Computed properties of Nb4Ru5Pt (C2/m)

The starting structure is a calculated one from the Alexandria database (agm006128449).

We optimised the atoms and lattice with plane-wave r2SCAN, keeping the symmetry. For comparison we relaxed it with the hybrid HSE06 and PBEsol.

Computing times, on virtual CPUs of a shared AMD EPYC server
Method | k-points | One run
r2SCAN | 9×9×7 | 88 s on 2 CPUs
PBEsol | 9×9×7 | 92 s on 1 CPU
r2SCAN+rVV10 | 9×9×7 | 62 s on 2 CPUs
HSE06 | 9×9×7 | 60 s on 16 CPUs
One run is the wall time to compute the 10-atom cell from scratch, at fixed geometry with those k-points, plus any analysis of its bands, orbitals and charges, which differs between methods.

HSE06 tends to make a metal's bands too wide and its moments too large, so a GGA is often nearer to measurement. The density of states is a broadened average over interpolated bands, and can be 20% or more from the value at the Fermi level itself.

The crystal is monoclinic (C2/m). Its primitive cell in extended XYZ format, in Å:
10
Lattice="7.1992 -2.0848 -0.028 7.1992 2.0848 -0.028 -1.7743 0 5.1778" pbc="T T T"
Nb 1.742 0 3.273
Nb 10.882 0 1.849
Nb 5.705 0 0.712
Nb 6.919 0 4.41
Ru 0 0 0
Ru 2.726 0 0.624
Ru 9.898 0 4.498
Ru 4.422 0 3.295
Ru 8.202 0 1.827
Pt -0.887 0 2.589

Property | Method and value
Formation energy (eV/atom) | r2SCAN gives −0.356, HSE06 gives −0.471, PBEsol gives −0.294
Volume per atom (Å³) | r2SCAN gives 15.52, HSE06 gives 15.31, PBEsol gives 15.23
Bulk modulus (GPa) | r2SCAN gives 255, PBEsol gives 263
Density of states at E_F (states/eV per atom) | r2SCAN gives 0.58, HSE06 gives 0.40, PBEsol gives 0.65
Shear modulus (GPa) | r2SCAN gives 99, PBEsol gives 100
Debye temperature from elasticity (K) | r2SCAN gives 393, PBEsol gives 393

It has no band gap in r2SCAN, and the states at the Fermi level are mainly Ru d and Nb d. It has none in HSE06 either.

At 0 K, PBEsol finds no imaginary vibration at the zone centre.